Cu2Se3 (R-3m)

Cu2Se3 was built from Cu2Te3 (R-3m) by replacing Te by Se.

Our DFT code relaxed the cell in r2SCAN+D3(BJ), with our DFT code's soft PAW datasets, plane waves to 500 eV, Gaussian smearing of 0.1 eV. That geometry also served for the hybrid HSEsol (our DFT code). A copy was also relaxed with the hybrid HSE06+D3(BJ) (our DFT code) and rVV10 (our DFT code).

Computing times, on virtual CPUs of a shared AMD EPYC server
Method | k-points | One run
r2SCAN+D3(BJ) (our DFT code) | 11×11×11 | 77 s on 1 CPU
r2SCAN+D3(BJ) (VASP) | 11×11×11 | not given
rVV10 (our DFT code) | 11×11×11 | 52 s on 1 CPU
r2SCAN (our DFT code) | 11×11×11 | 87 s on 1 CPU
rMS-RPBEl (VASP) | 11×11×11 | not given
HSEsol (our DFT code) | 9×9×9 | 39 s on 8 CPUs
HSE06+D3(BJ) (our DFT code) | 9×9×9 | 31 s on 8 CPUs
PBEsol+DMFT (w2dynamics) | 12×12×12 | not given
One run is the wall time to compute the 5-atom cell from scratch, at fixed geometry with those k-points, plus any analysis of its bands, orbitals and charges, which differs between methods. DMFT's k-points and times are for primitive cells, which can have fewer atoms, and one run covers its bands and all the iterations of its loop.

A machine-learned potential finds that this structure, once disturbed, distorts and gains at least 8 meV per atom. HSE06+D3(BJ) (our DFT code): In tests on layered crystals, this functional made a layer's own lattice about 1% too small, and put the layers about 3% too close. HSE06+D3(BJ) tends to make a metal's bands too wide and its moments too large, so a GGA is often nearer to measurement. HSEsol tends to make a metal's bands too wide and its moments too large, so a GGA is often nearer to measurement. HSEsol is HSE06's screened hybrid on PBEsol in place of PBE. The density of states is a broadened average over interpolated bands, and can be 20% or more from the value at the Fermi level itself. The k-mesh alone can make changes of about 3% in the density of states, so its trend here is hardly resolved.

Trigonal, R-3m (No. 166, hexagonal axes), with a = 3.631 Å, c = 22.799 Å
Cu 6c (0, 0, 0.3993)
Se 3a (0, 0, 0), 6c (0, 0, 0.2128)

At 0 K, rVV10 finds it unstable against strain.

Formation energy (eV/atom): r2SCAN+D3(BJ) gives −0.043, HSE06+D3(BJ) gives 0.032, rVV10 gives −0.005
Volume per atom (Å³): r2SCAN+D3(BJ) gives 17.35, HSE06+D3(BJ) gives 16.59, rVV10 gives 18.82
Density of states at E_F (states/eV per atom): r2SCAN+D3(BJ) gives 0.55, HSE06+D3(BJ) gives 0.45, rVV10 gives 0.61, HSEsol gives 0.49

It has no band gap in r2SCAN+D3(BJ), and the states at the Fermi level are mainly Se p and Cu d. It has none in HSEsol or HSE06+D3(BJ) either. Dynamical mean-field theory (PBEsol+DMFT in w2dynamics; U = 9.4 eV and J = 0.98 eV on Cu d; a static U of 3 eV on Se p) describes the paramagnet at 600 K. Such results depend on U and J, and some true Mott insulators stay metals. The paramagnet is a Fermi liquid. It has a mass enhancement of 1.0 and no large unscreened d moment.